Relaxed structures: Ti

The amount of Sc in Ti was varied, by putting it in place of one Ti atom (11-fold site) in cells of 36, 18 and 9 atoms. In each cell the atoms and the lattice relaxed.

Ti (P6/mmm), relaxed in rev-vdW-DF2 (VASP):
{"group": "P6/mmm", "cell": {"a": 4.533, "c": 2.808}, "sites": [["Ti", "1a", 0, 0, 0], ["Ti", "2d", "1/3", "2/3", 0.5]]}

Sc substituting for Ti (11-fold site) in Ti (P6/mmm), 5.56% Sc, relaxed in r2SCAN (VASP):
{"group": "R32", "cell": {"a": 7.95, "c": 17.082}, "sites": [["Sc", "3b", 0, 0, 0.5], ["Ti", "3a", 0, 0, 0], ["Ti", "6c", 0, 0, 0.1661], ["Ti", "6c", 0, 0, 0.3314], ["Ti", "9d", 0, 0.3339, 0], ["Ti", "9e", 0, 0.3396, 0.5], ["Ti", "18f", 0.0004, 0.6634, 0.5838]]}

Sc substituting for Ti (11-fold site) in Ti (P6/mmm), 5.56% Sc, relaxed in PBEsol (Quantum ESPRESSO):
{"group": "R32", "cell": {"a": 7.853, "c": 16.916}, "sites": [["Sc", "3b", 0, 0, 0.5], ["Ti", "3a", 0, 0, 0], ["Ti", "6c", 0, 0, 0.166], ["Ti", "6c", 0, 0, 0.3309], ["Ti", "9d", 0, 0.3337, 0], ["Ti", "9e", 0, 0.3404, 0.5], ["Ti", "18f", 0.0002, 0.664, 0.5839]]}

Sc substituting for Ti (11-fold site) in Ti (P6/mmm), 5.56% Sc, relaxed in rev-vdW-DF2 (VASP):
{"group": "R32", "cell": {"a": 7.885, "c": 16.979}, "sites": [["Sc", "3b", 0, 0, 0.5], ["Ti", "3a", 0, 0, 0], ["Ti", "6c", 0, 0, 0.1659], ["Ti", "6c", 0, 0, 0.3309], ["Ti", "9d", 0, 0.3338, 0], ["Ti", "9e", 0, 0.3404, 0.5], ["Ti", "18f", 0.0002, 0.664, 0.5838]]}

Sc substituting for Ti (11-fold site) in Ti (P6/mmm), 5.56% Sc, relaxed in LDA (CP2K):
{"group": "R32", "cell": {"a": 7.761, "c": 16.744}, "sites": [["Sc", "3a", 0, 0, 0], ["Ti", "3b", 0, 0, 0.5], ["Ti", "6c", 0, 0, 0.1692], ["Ti", "6c", 0, 0, 0.3341], ["Ti", "9d", 0, 0.3405, 0], ["Ti", "9e", 0, 0.3338, 0.5], ["Ti", "18f", 0.0002, 0.6645, 0.0839]]}

Sc substituting for Ti (11-fold site) in Ti (P6/mmm), 11.1% Sc, relaxed in r2SCAN (VASP):
{"group": "R32", "cell": {"a": 7.99, "c": 8.605}, "sites": [["Sc", "3b", 0, 0, 0.5], ["Ti", "6c", 0, 0, 0.164], ["Ti", "9d", 0, 0.6698, 0], ["Ti", "9e", 0, 0.34, 0.5]]}

Sc substituting for Ti (11-fold site) in Ti (P6/mmm), 11.1% Sc, relaxed in PBEsol (Quantum ESPRESSO):
{"group": "R32", "cell": {"a": 7.888, "c": 8.518}, "sites": [["Sc", "3a", 0, 0, 0], ["Ti", "6c", 0, 0, 0.3367], ["Ti", "9d", 0, 0.3409, 0], ["Ti", "9e", 0, 0.6693, 0.5]]}

Sc substituting for Ti (11-fold site) in Ti (P6/mmm), 11.1% Sc, relaxed in rev-vdW-DF2 (VASP):
{"group": "R32", "cell": {"a": 7.922, "c": 8.55}, "sites": [["Sc", "3b", 0, 0, 0.5], ["Ti", "6c", 0, 0, 0.1632], ["Ti", "9d", 0, 0.6693, 0], ["Ti", "9e", 0, 0.3409, 0.5]]}

Sc substituting for Ti (11-fold site) in Ti (P6/mmm), 11.1% Sc, relaxed in LDA (CP2K):
{"group": "R32", "cell": {"a": 7.793, "c": 8.43}, "sites": [["Sc", "3a", 0, 0, 0], ["Ti", "6c", 0, 0, 0.3369], ["Ti", "9d", 0, 0.341, 0], ["Ti", "9e", 0, 0.6688, 0.5]]}
